Relaxed structures: MgTe

Films of MgTe with (10-10) faces were cut to different thicknesses. Each has the bulk's composition, and bare surfaces. The in-plane lattice was held at the bulk's, and all atoms relaxed.

The (10-10) surface of MgTe (P63mc), 4.0 Å film, relaxed in PBEsol (GPAW):
4
Lattice="4.5587 0 0 0 7.4079 0 0 0 14.3171" pbc="T T F"
Te 2.279 4.79 6.157
Mg 0 3.544 6.997
Mg 2.279 7.248 7.32
Te 0 1.086 8.16

The (10-10) surface of MgTe (P63mc), 7.9 Å film, relaxed in PBEsol (GPAW):
8
Lattice="4.5587 0 0 0 7.4079 0 0 0 18.2682" pbc="T T F"
Te 2.279 4.621 6.206
Mg 2.279 7.062 7.304
Mg 0 3.916 7.594
Te 0 1.068 7.959
Te 0 4.772 10.309
Mg 0 0.213 10.675
Mg 2.279 3.358 10.964
Te 2.279 0.917 12.063

The (10-10) surface of MgTe (P63mc), 11.9 Å film, relaxed in PBEsol (GPAW):
12
Lattice="4.5587 0 0 0 7.4079 0 0 0 22.2194" pbc="T T F"
Te 2.279 4.533 6.23
Mg 2.279 7 7.246
Mg 0 3.861 7.644
Te 0 1.008 7.897
Te 0 4.752 10.338
Mg 0 0.144 10.565
Mg 2.279 3.847 11.655
Te 2.279 1.049 11.881
Te 2.279 4.712 14.322
Mg 2.279 0.157 14.576
Mg 0 3.296 14.973
Te 0 0.829 15.99

The (10-10) surface of MgTe (P63mc), 15.8 Å film, relaxed in PBEsol (GPAW):
16
Lattice="4.5587 0 0 0 7.4079 0 0 0 26.1705" pbc="T T F"
Te 2.279 4.489 6.244
Mg 2.279 6.967 7.226
Mg 0 3.832 7.667
Te 0 0.974 7.873
Te 0 4.713 10.363
Mg 0 0.098 10.533
Mg 2.279 3.826 11.7
Te 2.279 1.029 11.829
Te 2.279 4.732 14.341
Mg 2.279 0.122 14.471
Mg 0 3.802 15.637
Te 0 1.009 15.808
Te 0 4.678 18.297
Mg 0 0.128 18.504
Mg 2.279 3.263 18.944
Te 2.279 0.785 19.926
